Relaxed structures: Mg2Zn2S3Se

The amount of Ga in strained Mg2Zn2S3Se was varied, by putting it in place of one Zn atom (site 2 of 2) in cells of 32 and 16 atoms. In each cell the atoms and the lattice normal to the strained plane relaxed.

Mg2Zn2S3Se (Cm), under +1.6% of biaxial strain in the (10-10) plane (on the ordered crystal's own axes), relaxed in PBEsol (VASP):
{"group": "Cm", "cell": {"a": 6.707, "b": 3.984, "c": 13.16, "beta": 90.08}, "sites": [["Mg", "2a", 0.0032, 0, 0.4868], ["Mg", "2a", 0.1625, 0.5, 0.7653], ["S", "2a", 0.1602, 0.5, 0.9533], ["S", "2a", 0.3408, 0, 0.4209], ["S", "2a", 0.4997, 0.5, 0.1873], ["Se", "2a", 0.0003, 0, 0.6834], ["Zn", "2a", 0.3363, 0, 0.2433], ["Zn", "2a", 0.4968, 0.5, 0.0097]]}

Ga substituting for Zn (site 2 of 2) in Mg2Zn2S3Se (Cm), under +1.6% of biaxial strain in the (10-10) plane (on the ordered crystal's own axes), 12.5% Ga, spin-polarized, relaxed in PBEsol (VASP):
32
Lattice="3.9844 -0.0051 -6.7733 3.9844 0.0051 6.7733 -3.9844 -13.1597 -0.01" pbc="T T T"
S 1.978 -7.61 -5.684
Mg 3.984 -3.092 -4.503
S 3.984 -0.609 -4.483
Zn 1.991 -13.024 -3.386
S 1.992 -10.686 -3.391
Mg 1.997 -6.767 -3.405
Se 2.003 -4.185 -3.401
Zn 0 -9.945 -2.29
S 0 -7.612 -2.3
S 3.984 -7.616 -2.285
Mg 1.956 -3.117 -1.131
Mg 6.013 -3.117 -1.131
S 1.902 -0.642 -1.146
S 6.067 -0.642 -1.146
Ga 0 -13.085 -0.013
Zn 3.984 -13.026 0.011
S 3.984 -10.689 -0.002
S 0 -10.64 0
Mg 0 -6.786 -0.014
Mg 3.984 -6.71 -0.022
Se 0 -4.2 0.013
Se 3.984 -4.113 -0.011
Zn -2.011 -9.938 1.119
Zn 2.011 -9.938 1.119
S 2.007 -7.605 1.09
Mg 3.984 -3.109 2.3
S 3.984 -0.631 2.361
Zn 1.993 -13.019 3.387
S 1.992 -10.681 3.383
Mg 1.987 -6.762 3.368
Se 1.981 -4.18 3.372
Zn 0 -9.949 4.503

Ga substituting for Zn (site 2 of 2) in Mg2Zn2S3Se (Cm), under +1.6% of biaxial strain in the (10-10) plane (on the ordered crystal's own axes), 25% Ga, relaxed in PBEsol (VASP):
16
Lattice="-3.9844 0 0 0 0.0078 -6.8407 1.9922 -13.1636 3.4347" pbc="T T T"
Mg 0 -3.126 -4.584
S 0 -0.641 -4.626
Zn -1.992 -13.012 -3.403
S -1.992 -10.673 -3.413
Mg -1.992 -6.714 -3.412
Se -1.992 -4.12 -3.399
Zn 0 -9.931 -2.298
S 0 -7.594 -2.304
Mg -1.992 -3.114 -1.081
S -1.992 -0.632 -1.031
Ga 0 -13.091 0.008
S 0 -10.636 0.003
Mg 0 -6.799 -0.002
Se 0 -4.216 -0.008
Zn -1.992 -9.931 1.158
S -1.992 -7.598 1.151
